Relaxed structures: TaPd6Cu5

The outermost plane of Cu on both faces of a (010) film of TaPd6Cu5 was replaced by Ni, Ag or Au. The film has 24 atoms in its cell. They relaxed, at the in-plane lattice that an earlier step gave it.

A (010) film of TaPd6Cu5, about 12 Å thick ({110} on the underlying tetragonal axes), relaxed in PBEsol:
24
Lattice="6.9842 0 0 0 3.9383 0 0 0 22.8341" pbc="T T F"
Cu 0 0 6.534
Cu 3.492 0 6.629
Pd 1.766 1.969 6.554
Pd 5.219 1.969 6.554
Ta 0 1.969 8.439
Pd 1.747 0 8.482
Pd 5.237 0 8.482
Cu 3.492 1.969 8.485
Cu 3.492 0 10.424
Pd 1.753 1.969 10.442
Pd 5.231 1.969 10.442
Cu 0 0 10.457
Pd 1.753 0 12.392
Pd 5.231 0 12.392
Cu 0 1.969 12.377
Cu 3.492 1.969 12.41
Cu 3.492 0 14.349
Ta 0 0 14.395
Pd 1.747 1.969 14.352
Pd 5.237 1.969 14.352
Cu 3.492 1.969 16.205
Pd 1.766 0 16.28
Pd 5.219 0 16.28
Cu 0 1.969 16.3

A (010) film of TaPd6Cu5, about 12 Å thick ({110} on the underlying tetragonal axes), with Ni for the outermost Cu, spin-polarized, relaxed in PBEsol:
24
Lattice="6.9842 0 0 0 3.9383 0 0 0 22.7682" pbc="T T F"
Pd 1.853 1.969 6.52
Pd 5.131 1.969 6.52
Ni 0 0 6.654
Ni 3.492 0 6.65
Ta 0 1.969 8.31
Pd 1.792 0 8.479
Pd 5.192 0 8.479
Cu 3.492 1.969 8.499
Cu 0 0 10.407
Cu 3.492 0 10.441
Pd 1.717 1.969 10.416
Pd 5.267 1.969 10.416
Cu 3.492 1.969 12.327
Pd 1.717 0 12.352
Pd 5.267 0 12.352
Cu 0 1.969 12.361
Cu 3.492 0 14.269
Pd 1.792 1.969 14.289
Pd 5.192 1.969 14.289
Ta 0 0 14.459
Ni 0 1.969 16.114
Ni 3.492 1.969 16.118
Pd 1.853 0 16.249
Pd 5.131 0 16.249

A (010) film of TaPd6Cu5, about 12 Å thick ({110} on the underlying tetragonal axes), with Ag for the outermost Cu, relaxed in PBEsol:
24
Lattice="6.9842 0 0 0 3.9383 0 0 0 22.7682" pbc="T T F"
Ag 0 0 6.134
Ag 3.492 0 6.284
Pd 1.745 1.969 6.535
Pd 5.24 1.969 6.535
Pd 1.744 0 8.441
Pd 5.24 0 8.441
Ta 0 1.969 8.425
Cu 3.492 1.969 8.466
Cu 0 0 10.414
Cu 3.492 0 10.382
Pd 1.749 1.969 10.412
Pd 5.235 1.969 10.412
Pd 1.749 0 12.357
Pd 5.235 0 12.357
Cu 0 1.969 12.355
Cu 3.492 1.969 12.386
Ta 0 0 14.343
Cu 3.492 0 14.302
Pd 1.744 1.969 14.327
Pd 5.24 1.969 14.327
Pd 1.745 0 16.233
Pd 5.24 0 16.233
Ag 3.492 1.969 16.484
Ag 0 1.969 16.634

A (010) film of TaPd6Cu5, about 12 Å thick ({110} on the underlying tetragonal axes), with Au for the outermost Cu, relaxed in PBEsol:
24
Lattice="6.9842 0 0 0 3.9383 0 0 0 22.7682" pbc="T T F"
Au 0 0 6.287
Au 3.492 0 6.331
Pd 1.777 1.969 6.486
Pd 5.207 1.969 6.486
Ta 0 1.969 8.378
Pd 1.767 0 8.469
Pd 5.218 0 8.469
Cu 3.492 1.969 8.476
Cu 0 0 10.4
Cu 3.492 0 10.415
Pd 1.729 1.969 10.412
Pd 5.256 1.969 10.412
Pd 1.729 0 12.356
Pd 5.256 0 12.356
Cu 0 1.969 12.368
Cu 3.492 1.969 12.353
Cu 3.492 0 14.292
Pd 1.767 1.969 14.3
Pd 5.218 1.969 14.3
Ta 0 0 14.391
Pd 1.777 0 16.283
Pd 5.207 0 16.283
Au 3.492 1.969 16.438
Au 0 1.969 16.481
